Relaxed structures: WTiO4

One point defect at a time was put into WTiO4: O vacancy (site 4 of 4); Ti vacancy; Ti-on-W antisite. The perfect cell has 24 atoms. Its lattice was held, and the atoms relaxed.

A neutral O vacancy (site 4 of 4) in WTiO4 (P21), 24-atom cell, relaxed in r2SCAN:
23
Lattice="3.8543 0 5.0064 -4.874 4.7638 0.1472 -4.874 -4.7638 0.1472" pbc="T T T"
W -6.408 -2.105 0.425
W -6.362 2.632 0.41
O -4.713 -3.23 0.745
O -4.747 1.519 0.741
O -2.958 -1.223 1.329
O -3.089 3.575 1.29
O -2.395 1.187 1.47
O -7.236 1.181 1.639
O -5.59 -1.456 2.128
Ti -4.027 -2.628 2.437
Ti -4.029 2.122 2.393
Ti -1.9 -0.257 2.854
Ti -6.77 -0.239 3.035
O -0.275 0.82 3.113
O -5.195 0.964 3.331
O 1.343 -1.204 3.67
O -3.545 -1.215 3.838
O -2.84 -3.597 4.032
O -2.801 1.128 4.024
O -1.161 -0.937 4.501
O -1.187 3.918 4.59
W 0.504 0.254 4.871
W -4.367 0.292 5.034

A neutral O vacancy (site 4 of 4) in WTiO4 (P21), 24-atom cell, relaxed in PBEsol:
23
Lattice="3.8396 0 4.9563 -4.8639 4.7712 0.1523 -4.8639 -4.7712 0.1523" pbc="T T T"
W -6.373 -2.109 0.437
W -6.339 2.639 0.407
O -4.693 -3.214 0.722
O -4.723 1.541 0.715
O -2.955 -1.227 1.315
O -3.074 3.577 1.282
O -2.38 1.192 1.45
O -7.216 1.191 1.622
O -5.579 -1.48 2.139
Ti -3.993 -2.639 2.437
Ti -3.999 2.107 2.387
Ti -1.91 -0.264 2.828
Ti -6.778 -0.249 3.003
O -0.281 0.802 3.07
O -5.196 0.947 3.291
O 1.319 -1.203 3.641
O -3.546 -1.211 3.821
O -2.847 -3.605 4.003
O -2.817 1.129 3.992
O -1.171 -0.913 4.492
O -1.202 3.946 4.578
W 0.48 0.254 4.827
W -4.389 0.293 4.992

A neutral O vacancy (site 4 of 4) in WTiO4 (P21), 24-atom cell, relaxed in r2SCAN+rVV10:
23
Lattice="3.8363 0 4.9999 -4.8574 4.7454 0.1518 -4.8574 -4.7454 0.1518" pbc="T T T"
W -6.389 -2.096 0.43
W -6.345 2.626 0.419
O -4.734 1.511 0.75
O -4.702 -3.223 0.752
O -2.963 -1.219 1.333
O -3.085 3.562 1.295
O -2.384 1.183 1.476
O -7.209 1.179 1.649
O -5.57 -1.445 2.131
Ti -4.013 -2.619 2.443
Ti -4.015 2.115 2.401
Ti -1.894 -0.263 2.848
Ti -6.751 -0.24 3.038
O -0.279 0.819 3.111
O -5.184 0.966 3.336
O 1.331 -1.199 3.664
O -3.54 -1.207 3.835
O -2.83 -3.583 4.032
O -2.79 1.124 4.02
O -1.155 -0.941 4.495
O -1.181 3.898 4.582
W 0.5 0.253 4.87
W -4.353 0.293 5.035

A neutral Ti vacancy in WTiO4 (P21), 24-atom cell, relaxed in r2SCAN:
23
Lattice="3.8543 0 5.0064 -4.874 4.7638 0.1472 -4.874 -4.7638 0.1472" pbc="T T T"
W -6.36 2.611 0.392
O -4.725 -3.293 0.622
W -6.17 -2.161 0.565
O -4.694 1.493 0.681
O -2.858 -1.042 1.077
O -3.14 3.66 1.331
O -7.105 1.072 1.436
O -2.469 1.238 1.499
O -0.764 -1.591 2.01
O -5.693 -1.407 2.159
Ti -3.989 2.171 2.454
Ti -1.974 -0.329 2.881
Ti -6.855 -0.141 2.969
O -0.404 0.787 3.158
O -5.174 0.871 3.302
O 1.382 -1.214 3.669
O -2.863 1.204 3.987
O -3.361 -1.175 4.087
O -2.87 -3.666 4.195
O -1.107 -0.944 4.597
O -1.227 3.845 4.595
W 0.384 0.368 4.742
W -4.446 0.279 5.052

A neutral Ti vacancy in WTiO4 (P21), 24-atom cell, relaxed in PBEsol:
23
Lattice="3.8396 0 4.9563 -4.8639 4.7712 0.1523 -4.8639 -4.7712 0.1523" pbc="T T T"
W -6.339 2.619 0.407
O -4.706 -3.277 0.6
W -6.18 -2.162 0.556
O -4.678 1.523 0.672
O -2.856 -1.05 1.093
O -3.129 3.656 1.315
O -7.088 1.072 1.437
O -2.463 1.228 1.48
O -0.76 -1.601 2.013
O -5.694 -1.447 2.176
Ti -3.978 2.161 2.442
Ti -1.975 -0.324 2.857
Ti -6.846 -0.162 2.943
O -0.409 0.786 3.115
O -5.156 0.847 3.254
O 1.37 -1.211 3.645
O -3.372 -1.171 4.037
O -2.862 1.212 3.954
O -2.856 -3.669 4.148
O -1.131 -0.911 4.587
O -1.234 3.874 4.574
W 0.386 0.367 4.699
W -4.449 0.281 5.009

A neutral Ti vacancy in WTiO4 (P21), 24-atom cell, relaxed in r2SCAN+rVV10:
23
Lattice="3.8363 0 4.9999 -4.8574 4.7454 0.1518 -4.8574 -4.7454 0.1518" pbc="T T T"
W -6.344 2.6 0.397
O -4.709 -3.284 0.641
W -6.153 -2.151 0.573
O -4.681 1.482 0.692
O -2.869 -1.051 1.082
O -3.122 3.637 1.329
O -7.078 1.069 1.449
O -2.456 1.222 1.502
O -0.756 -1.571 2.004
O -5.658 -1.392 2.164
Ti -3.975 2.16 2.456
Ti -1.98 -0.334 2.875
Ti -6.832 -0.138 2.976
O -0.407 0.796 3.158
O -5.168 0.885 3.315
O 1.369 -1.207 3.665
O -2.85 1.194 3.986
O -3.368 -1.175 4.078
O -2.855 -3.65 4.192
O -1.113 -0.943 4.587
O -1.225 3.828 4.592
W 0.379 0.369 4.734
W -4.43 0.28 5.055

A neutral Ti-on-W antisite in WTiO4 (P21), 24-atom cell, relaxed in r2SCAN:
24
Lattice="3.8543 0 5.0064 -4.874 4.7638 0.1472 -4.874 -4.7638 0.1472" pbc="T T T"
W -6.392 -2.099 0.414
Ti -6.284 2.622 0.429
O -4.686 -3.239 0.675
O -4.712 1.465 0.779
O -2.989 -1.142 1.238
O -3.082 3.515 1.291
O -2.357 1.179 1.47
O -7.313 1.14 1.605
O -0.716 -1.499 2.034
O -5.591 -1.472 2.109
Ti -3.974 -2.602 2.371
Ti -4.035 2.146 2.498
Ti -1.868 -0.242 2.843
Ti -6.798 -0.264 3.016
O -0.294 0.942 3.155
O -5.196 0.847 3.321
O 1.386 -1.181 3.71
O -3.503 -1.219 3.788
O -2.837 -3.6 4.041
O -2.929 1.187 4.056
O -1.184 -0.829 4.559
O -1.157 3.839 4.594
W 0.464 0.323 4.884
W -4.425 0.183 5.022

A neutral Ti-on-W antisite in WTiO4 (P21), 24-atom cell, relaxed in PBEsol:
24
Lattice="3.8396 0 4.9563 -4.8639 4.7712 0.1523 -4.8639 -4.7712 0.1523" pbc="T T T"
W -6.35 -2.107 0.425
Ti -6.281 2.635 0.434
O -4.672 -3.23 0.662
O -4.691 1.493 0.753
O -2.999 -1.148 1.245
O -3.06 3.525 1.276
O -2.352 1.183 1.449
O -7.289 1.147 1.593
O -0.723 -1.517 2.028
O -5.578 -1.499 2.121
Ti -3.948 -2.615 2.381
Ti -4.022 2.145 2.472
Ti -1.886 -0.247 2.812
Ti -6.798 -0.275 2.991
O -0.296 0.919 3.109
O -5.186 0.834 3.279
O 1.367 -1.184 3.679
O -3.505 -1.215 3.782
O -2.842 -3.602 4
O -2.922 1.187 4.014
O -1.195 -0.817 4.544
O -1.176 3.872 4.57
W 0.448 0.31 4.837
W -4.431 0.204 4.98

A neutral Ti-on-W antisite in WTiO4 (P21), 24-atom cell, relaxed in r2SCAN+rVV10:
24
Lattice="3.8363 0 4.9999 -4.8574 4.7454 0.1518 -4.8574 -4.7454 0.1518" pbc="T T T"
W -6.374 -2.091 0.42
Ti -6.267 2.61 0.435
O -4.676 -3.232 0.683
O -4.701 1.454 0.787
O -2.985 -1.139 1.242
O -3.076 3.501 1.298
O -2.346 1.177 1.476
O -7.284 1.137 1.612
O -0.713 -1.488 2.031
O -5.57 -1.459 2.112
Ti -3.961 -2.593 2.371
Ti -4.021 2.136 2.503
Ti -1.865 -0.241 2.843
Ti -6.779 -0.264 3.019
O -0.301 0.948 3.157
O -5.183 0.847 3.325
O 1.37 -1.176 3.707
O -3.497 -1.213 3.784
O -2.826 -3.586 4.037
O -2.915 1.181 4.054
O -1.18 -0.83 4.555
O -1.156 3.82 4.592
W 0.462 0.323 4.882
W -4.412 0.18 5.023
